Relaxed structures: Co2Pd3Ni3

In Co2Pd3Ni3, every Pd atom was replaced by Al, Cu or Pt. Each began in the structure of Co2Pd3Ni3, and the atoms and the lattice relaxed within its symmetry.

Co2Pd3Ni3 (Pm), spin-polarized, relaxed in PBEsol:
{"group": "Pm", "cell": {"a": 5.161, "b": 3.648, "c": 5.729, "beta": 116.02}, "sites": [["Co", "1a", 0, 0, 0.005], ["Co", "1b", 0.1277, 0.5, 0.748], ["Ni", "1a", 0.2438, 0, 0.4973], ["Ni", "1a", 0.4857, 0, 0.9901], ["Ni", "1b", 0.8873, 0.5, 0.256], ["Pd", "1a", 0.7657, 0, 0.5017], ["Pd", "1b", 0.3637, 0.5, 0.236], ["Pd", "1b", 0.626, 0.5, 0.7659]]}

Co2Pd3Ni3 (Pm), spin-polarized, relaxed in HSE06:
{"group": "Pm", "cell": {"a": 5.318, "b": 3.79, "c": 5.937, "beta": 116.6}, "sites": [["Co", "1a", 0.9898, 0, 0.9962], ["Co", "1b", 0.3864, 0.5, 0.2538], ["Ni", "1a", 0.4964, 0, 0.0029], ["Ni", "1a", 0.7547, 0, 0.4941], ["Ni", "1b", 0.6183, 0.5, 0.7526], ["Pd", "1a", 0.2672, 0, 0.4992], ["Pd", "1b", 0.119, 0.5, 0.7625], ["Pd", "1b", 0.8684, 0.5, 0.2387]]}

Co2Al3Ni3 (Pm), spin-polarized, relaxed in PBEsol:
{"group": "Pm", "cell": {"a": 4.947, "b": 3.704, "c": 5.508, "beta": 115.33}, "sites": [["Al", "1a", 0.2976, 0, 0.4969], ["Al", "1b", 0.1176, 0.5, 0.7838], ["Al", "1b", 0.8475, 0.5, 0.2193], ["Co", "1a", 0.981, 0, 0.0107], ["Co", "1b", 0.3808, 0.5, 0.2563], ["Ni", "1a", 0.4736, 0, 0.9912], ["Ni", "1a", 0.7896, 0, 0.5025], ["Ni", "1b", 0.6123, 0.5, 0.7393]]}

Co2Pt3Ni3 (Pm), spin-polarized, relaxed in PBEsol:
{"group": "Pm", "cell": {"a": 5.174, "b": 3.673, "c": 5.78, "beta": 116.1}, "sites": [["Co", "1a", 0.9988, 0, 0.999], ["Co", "1b", 0.1276, 0.5, 0.7518], ["Ni", "1a", 0.2473, 0, 0.4969], ["Ni", "1a", 0.4902, 0, 0.9951], ["Ni", "1b", 0.8825, 0.5, 0.254], ["Pt", "1a", 0.7698, 0, 0.5026], ["Pt", "1b", 0.3602, 0.5, 0.2352], ["Pt", "1b", 0.6236, 0.5, 0.7654]]}

Co2Pt3Ni3 (Pm), spin-polarized, relaxed in HSE06:
{"group": "Pm", "cell": {"a": 5.305, "b": 3.786, "c": 5.955, "beta": 116.05}, "sites": [["Co", "1a", 0.9936, 0, 0.9979], ["Co", "1b", 0.3811, 0.5, 0.2486], ["Ni", "1a", 0.4976, 0, 0.0033], ["Ni", "1a", 0.7604, 0, 0.4922], ["Ni", "1b", 0.6139, 0.5, 0.7575], ["Pt", "1a", 0.2706, 0, 0.5012], ["Pt", "1b", 0.114, 0.5, 0.7588], ["Pt", "1b", 0.8689, 0.5, 0.2404]]}

Co2Al3Ni3 (Pm), held on the lattice of Co2Pd3Ni3, spin-polarized, relaxed in r2SCAN:
{"group": "Pm", "cell": {"a": 5.178, "b": 3.714, "c": 5.694, "beta": 114.99}, "sites": [["Al", "1a", 0.7911, 0, 0.4857], ["Al", "1b", 0.3532, 0.5, 0.2321], ["Al", "1b", 0.6103, 0.5, 0.7795], ["Co", "1a", 0.9776, 0, 0.9918], ["Co", "1b", 0.1137, 0.5, 0.7463], ["Ni", "1a", 0.2878, 0, 0.4997], ["Ni", "1a", 0.4849, 0, 0.0116], ["Ni", "1b", 0.8813, 0.5, 0.2532]]}

Co2Al3Ni3 (Pm), held on the lattice of Co2Pd3Ni3, spin-polarized, relaxed in PBEsol:
{"group": "Pm", "cell": {"a": 5.161, "b": 3.648, "c": 5.729, "beta": 116.03}, "sites": [["Al", "1a", 0.7944, 0, 0.4973], ["Al", "1b", 0.3381, 0.5, 0.2201], ["Al", "1b", 0.6196, 0.5, 0.7836], ["Co", "1a", 0.9814, 0, 0.9838], ["Co", "1b", 0.1192, 0.5, 0.7488], ["Ni", "1a", 0.2777, 0, 0.4973], ["Ni", "1a", 0.4895, 0, 0.0105], ["Ni", "1b", 0.8801, 0.5, 0.2585]]}

Co2Al3Ni3 (Pm), held on the lattice of Co2Pd3Ni3, spin-polarized, relaxed in HSE06:
{"group": "Pm", "cell": {"a": 5.359, "b": 3.74, "c": 5.967, "beta": 116.38}, "sites": [["Al", "1a", 0.319, 0, 0.5233], ["Al", "1b", 0.1169, 0.5, 0.7661], ["Al", "1b", 0.8184, 0.5, 0.2178], ["Co", "1a", 0.9801, 0, 0.0125], ["Co", "1b", 0.3719, 0.5, 0.2564], ["Ni", "1a", 0.4608, 0, 0.9795], ["Ni", "1a", 0.7982, 0, 0.4954], ["Ni", "1b", 0.6346, 0.5, 0.749]]}
